Relaxed structures: RhSi

Films of RhSi with (010) faces were cut to different thicknesses. Each has the bulk's composition, and bare surfaces. The in-plane lattice was held at the bulk's, and all atoms relaxed.

RhSi (P21/c), relaxed in PBE (VASP):
{"group": "P2_1/c", "cell": {"a": 4.607, "b": 4.597, "c": 5.612, "beta": 115.26}, "sites": [["Rh", "4e", 0.3001, 0.6436, 0.6184], ["Si", "4e", 0.2122, 0.147, 0.4413]]}

The (010) surface of RhSi (P21/c), 4.6 Å film, relaxed in PBE (VASP):
8
Lattice="4.6072 -0.0004 0 -2.2117 5.0757 0 0 0 16.2767" pbc="T T F"
Rh 2.315 2.219 6.748
Si 1.222 4.394 6.719
Rh -1.066 4.734 7.325
Si 0.016 1.932 7.358
Si 2.38 3.144 8.919
Rh 3.461 0.342 8.951
Rh 0.081 2.856 9.528
Si 1.173 0.681 9.558

The (010) surface of RhSi (P21/c), 6.9 Å film, relaxed in PBE (VASP):
12
Lattice="4.6072 -0.0004 0 -2.2117 5.0757 0 0 0 18.5751" pbc="T T F"
Rh 2.254 2.164 6.679
Si 1.274 4.438 6.7
Si -0.012 2.175 7.358
Rh -1.015 4.585 7.432
Rh 3.5 0.539 8.861
Si 2.363 2.963 8.88
Si 1.165 0.426 9.695
Rh 0.09 3.078 9.714
Rh 2.394 2.047 11.143
Si 1.186 4.713 11.217
Si 0.076 1.9 11.875
Rh -1.155 4.702 11.896

The (010) surface of RhSi (P21/c), 9.2 Å film, relaxed in PBE (VASP):
16
Lattice="4.6072 -0.0004 0 -2.2117 5.0757 0 0 0 20.8734" pbc="T T F"
Rh 2.239 2.118 6.684
Si 1.28 4.392 6.682
Si -0.019 2.167 7.385
Rh -1.01 4.532 7.416
Rh 3.518 0.519 8.84
Si 2.34 2.937 8.865
Si 1.158 0.325 9.699
Rh 0.07 3.098 9.764
Rh 2.326 1.977 11.11
Si 1.238 4.75 11.174
Si 0.056 2.138 12.008
Rh -1.122 4.557 12.033
Rh 3.405 0.543 13.457
Si 2.414 2.908 13.489
Si 1.115 0.684 14.191
Rh 0.156 2.958 14.189
